TiSiO4 (R3m)

TiSiO4 was derived from GeSiO4 (I-4; itself made from SiO2 by substitution) by replacing Ge by Sn, then replacing Sn by Ti, then rearranging the Si and Ti atoms into a pattern of space group R3m.

Structure relaxed by PBE in the program Quantum ESPRESSO. Also run on that structure: the hybrid HSE06+D3(BJ) (our DFT code). Relaxed separately: PBE+U (our DFT code; an effective U of 3 eV on Ti d (orthogonalised atomic orbitals)).

Computing times, on virtual CPUs of a shared Intel Xeon (Granite Rapids) server
Method | k-points | One run
PBE (Quantum ESPRESSO) | 3×3×3 | not given
PBE+U (our DFT code) | 3×3×3 | 58 s on 1 CPU
r2SCAN (our DFT code) | 3×3×3 | 82 s on 1 CPU
HSE06+D3(BJ) (our DFT code) | 2×2×2 | 7.7 min on 1 CPU
One run is the wall time to compute the 24-atom cell from scratch, at fixed geometry with those k-points, plus any analysis of its bands, orbitals and charges, which differs between methods.

data_TiSiO4
_symmetry_space_group_name_H-M 'R3m'
_symmetry_Int_Tables_number 160
_cell_length_a 11.176
_cell_length_b 11.176
_cell_length_c 13.855
_cell_angle_alpha 90
_cell_angle_beta 90
_cell_angle_gamma 120
loop_
_atom_site_label
_atom_site_fract_x
_atom_site_fract_y
_atom_site_fract_z
O1 0.5868 0.1737 0.282
O2 0.0709 0.4188 0.2848
O3 0.0857 0.1714 0.2856
O4 0.5069 0.0138 0.1276
O5 0 0 0.1039
Si1 0.5067 0.0135 0.2454
Ti1 0 0 0.2352
Si2 0 0 0.9863
Ti2 0.1726 0.3453 0.3301

Ti has 4 O at 1.79 to 1.82 Å; Si has 4 O at 1.63 Å.

Method | Band gap (eV) | Formation energy (eV/atom) | Volume per atom (Å³) | Harmonic-mean hole mass (m_e)
PBE | 3.67 | −2.902 | 20.82 | n/a
HSE06+D3(BJ) | 5.32 | n/a | n/a | n/a
PBE+U | 3.82 | n/a | 20.90 | 1.59

In PBE the valence edge is mainly O p; the conduction edge is mainly Ti d.

At 0 K, PBE in our DFT code finds it unstable, with imaginary vibration at the zone centre (down to 55i cm⁻¹). In PBE another ordering, of space group F-43m, lies 12 meV/atom lower.